Relaxed structures: CuInSSe

Films of CuInSSe with (11-20) faces were cut to different thicknesses. Each has the bulk's composition, and bare surfaces. Indices refer to the conventional cell of the ordered crystal (R3m). The in-plane lattice was held at the bulk's, and all atoms relaxed.

CuInSSe (R3m), relaxed in PBE (GPAW):
{"group": "R3m", "cell": {"a": 4.023, "c": 20.12}, "sites": [["Cu", "3a", 0, 0, 0.4835], ["In", "3a", 0, 0, 0.0145], ["S", "3a", 0, 0, 0.1355], ["Se", "3a", 0, 0, 0.6165]]}

The (11-20) surface of CuInSSe (R3m), 4.0 Å film, relaxed in PBE (GPAW):
8
Lattice="7.0949 -0.0026 0 -2.2791 6.5854 0 0 0 15.0109" pbc="T T F"
S 3.645 2.081 6.266
Se -0.874 5.836 6.403
In 5.476 3.467 7.099
Cu 3.727 0.135 7.326
Cu 2.588 3.428 7.685
In 6.616 0.174 7.912
Se 0.266 2.543 8.608
S 2.505 5.374 8.745

The (11-20) surface of CuInSSe (R3m), 6.0 Å film, relaxed in PBE (GPAW):
12
Lattice="7.0949 -0.0026 0 -2.2791 6.5854 0 0 0 17.0219" pbc="T T F"
Se -0.927 5.897 6.306
S 3.46 2.269 6.395
In 5.529 3.435 6.74
Cu 3.514 0.171 7.145
Se 0.271 2.546 8.511
Cu 2.935 3.068 8.511
S 2.51 5.491 8.511
In 4.781 6.492 8.511
Cu 3.514 0.171 9.877
In 5.529 3.435 10.281
S 3.46 2.269 10.627
Se -0.927 5.897 10.716

The (11-20) surface of CuInSSe (R3m), 8.0 Å film, relaxed in PBE (GPAW):
16
Lattice="7.0949 -0.0026 0 -2.2791 6.5854 0 0 0 19.0328" pbc="T T F"
Se -0.93 5.849 6.285
S 3.411 2.213 6.373
In 5.42 3.428 6.859
Cu 3.476 0.149 7.196
Cu 2.855 3.284 8.348
In 4.718 6.542 8.354
Se 0.254 2.581 8.485
S 2.466 5.577 8.631
S 3.605 2.284 10.402
Se -0.885 5.873 10.548
In 5.858 3.25 10.679
Cu 1.716 6.576 10.685
Cu 2.336 3.441 11.837
In 6.56 0.135 12.174
Se 0.21 2.557 12.747
S 2.271 5.506 12.66
